YSc2Pb4 (Immm)

This crystal was built from YSc2Si4 (Immm) by replacing Si by Pb.

Method
We optimised the atoms and lattice with plane-wave PBEsol in our DFT code, keeping the symmetry. For comparison we relaxed it with the hybrid HSE06 (our DFT code), the machine-learned potential PET-OMat-S and r2SCAN (our DFT code).

Computing times, on virtual CPUs of a shared AMD EPYC server
Method | k-points | One run
PBEsol (our DFT code) | 9×9×9 | 70 s on 1 CPU
OFR2 (VASP) | 9×9×9 | not given
r2SCAN (our DFT code) | 9×9×9 | 69 s on 1 CPU
HSE06 (our DFT code) | 7×7×7 | 57 s on 8 CPUs
PET-OMat-S | n/a | under 1 s on 1 CPU
One run is the wall time to compute the 7-atom cell from scratch, at fixed geometry with those k-points, plus any analysis of its bands, orbitals and charges, which differs between methods.

The cell's proportions changed by 23% as it relaxed. A machine-learned potential finds that this structure, once disturbed, distorts and gains at least 84 meV per atom. HSE06 tends to make a metal's bands too wide and its moments too large, so a GGA is often nearer to measurement. The density of states is a broadened average over interpolated bands, and can be 20% or more from the value at the Fermi level itself.

Structure
The crystal is orthorhombic (Immm). Its primitive cell in POSCAR format:
YSc2Pb4
1.0
-3.9297 0 0
0 4.4491 0
1.9648 -2.2246 -10.7778
Pb Sc Y
4 2 1
Direct
0.5723 0.5723 0.1446
0.4277 0.4277 0.8554
0.1857 0.6857 0.3713
0.8143 0.3143 0.6287
0.3263 0.8263 0.6525
0.6737 0.1737 0.3475
0 0 0

Properties
Formation energy (eV/atom): PBEsol gives −0.290, HSE06 gives −0.336, PET-OMat-S gives −0.231, r2SCAN gives −0.374
Volume per atom (Å³): PBEsol gives 26.92, HSE06 gives 27.71, PET-OMat-S gives 28.26, r2SCAN gives 27.82
Density of states at E_F (states/eV per atom): PBEsol gives 0.58, HSE06 gives 0.43, r2SCAN gives 0.51
Highest phonon at Γ (cm⁻¹): PBEsol gives 232, HSE06 gives 236, PET-OMat-S gives 203, r2SCAN gives 216

It has no band gap in PBEsol, and the states at the Fermi level are mainly Sc d, Pb p and Y d. It has none in HSE06 either.

Stability
At 0 K, PBEsol finds a vibration that is very soft or unstable.